Relaxed structures: Cs2Li3I5

Hydrostatic pressure was applied to Cs2Li3I5. The atoms and the lattice relaxed at each pressure.

Cs2Li3I5 (C2/m), relaxed in PBEsol:
{"group": "C2/m", "cell": {"a": 16.506, "b": 4.652, "c": 10.736, "beta": 115.21}, "sites": [["Cs", "4i", 0.1829, 0, 0.7264], ["I", "2d", 0, 0.5, 0.5], ["I", "4i", 0.1026, 0.5, 0.942], ["I", "4i", 0.1406, 0, 0.3018], ["Li", "2a", 0, 0, 0], ["Li", "4i", 0.0512, 0.5, 0.2903]]}

Cs2Li3I5 (C2/m), at 2 GPa, relaxed in PBEsol:
{"group": "C2/m", "cell": {"a": 16.052, "b": 4.463, "c": 10.207, "beta": 115.11}, "sites": [["Cs", "4i", 0.1817, 0, 0.7234], ["I", "2d", 0, 0.5, 0.5], ["I", "4i", 0.105, 0.5, 0.9479], ["I", "4i", 0.1474, 0, 0.3162], ["Li", "2a", 0, 0, 0], ["Li", "4i", 0.0527, 0.5, 0.2872]]}

Cs2Li3I5 (C2/m), at 2 GPa, relaxed in r2SCAN:
{"group": "C2/m", "cell": {"a": 16.347, "b": 4.515, "c": 10.512, "beta": 115.54}, "sites": [["Cs", "4i", 0.1837, 0, 0.7248], ["I", "2d", 0, 0.5, 0.5], ["I", "4i", 0.1038, 0.5, 0.9444], ["I", "4i", 0.1449, 0, 0.3142], ["Li", "2a", 0, 0, 0], ["Li", "4i", 0.0515, 0.5, 0.2915]]}

Cs2Li3I5 (C2/m), at 4 GPa, relaxed in PBEsol:
{"group": "C2/m", "cell": {"a": 15.744, "b": 4.333, "c": 9.906, "beta": 114.77}, "sites": [["Cs", "4i", 0.1809, 0, 0.723], ["I", "2d", 0, 0.5, 0.5], ["I", "4i", 0.1068, 0.5, 0.9517], ["I", "4i", 0.1502, 0, 0.3219], ["Li", "2a", 0, 0, 0], ["Li", "4i", 0.0523, 0.5, 0.2834]]}

Cs2Li3I5 (C2/m), at 4 GPa, relaxed in r2SCAN:
{"group": "C2/m", "cell": {"a": 16.043, "b": 4.377, "c": 10.204, "beta": 115.36}, "sites": [["Cs", "4i", 0.1831, 0, 0.7244], ["I", "2d", 0, 0.5, 0.5], ["I", "4i", 0.1053, 0.5, 0.9477], ["I", "4i", 0.1476, 0, 0.3195], ["Li", "2a", 0, 0, 0], ["Li", "4i", 0.0512, 0.5, 0.2888]]}

Cs2Li3I5 (C2/m), at 6 GPa, relaxed in PBEsol:
{"group": "C2/m", "cell": {"a": 15.532, "b": 4.226, "c": 9.697, "beta": 114.49}, "sites": [["Cs", "4i", 0.1805, 0, 0.723], ["I", "2d", 0, 0.5, 0.5], ["I", "4i", 0.1082, 0.5, 0.9546], ["I", "4i", 0.1517, 0, 0.3255], ["Li", "2a", 0, 0, 0], ["Li", "4i", 0.0513, 0.5, 0.28]]}

Cs2Li3I5 (C2/m), at 6 GPa, relaxed in r2SCAN:
{"group": "C2/m", "cell": {"a": 15.838, "b": 4.266, "c": 9.982, "beta": 115.19}, "sites": [["Cs", "4i", 0.1828, 0, 0.7243], ["I", "2d", 0, 0.5, 0.5], ["I", "4i", 0.1064, 0.5, 0.9503], ["I", "4i", 0.1491, 0, 0.3229], ["Li", "2a", 0, 0, 0], ["Li", "4i", 0.0504, 0.5, 0.2863]]}

Cs2Li3I5 (C2/m), at 8 GPa, relaxed in PBEsol:
{"group": "C2/m", "cell": {"a": 15.375, "b": 4.133, "c": 9.538, "beta": 114.27}, "sites": [["Cs", "4i", 0.1803, 0, 0.7232], ["I", "2d", 0, 0.5, 0.5], ["I", "4i", 0.1093, 0.5, 0.957], ["I", "4i", 0.1527, 0, 0.3282], ["Li", "2a", 0, 0, 0], ["Li", "4i", 0.0501, 0.5, 0.2771]]}

Cs2Li3I5 (C2/m), at 8 GPa, relaxed in r2SCAN:
{"group": "C2/m", "cell": {"a": 15.683, "b": 4.172, "c": 9.808, "beta": 115.04}, "sites": [["Cs", "4i", 0.1826, 0, 0.7244], ["I", "2d", 0, 0.5, 0.5], ["I", "4i", 0.1073, 0.5, 0.9524], ["I", "4i", 0.1501, 0, 0.3253], ["Li", "2a", 0, 0, 0], ["Li", "4i", 0.0495, 0.5, 0.2839]]}
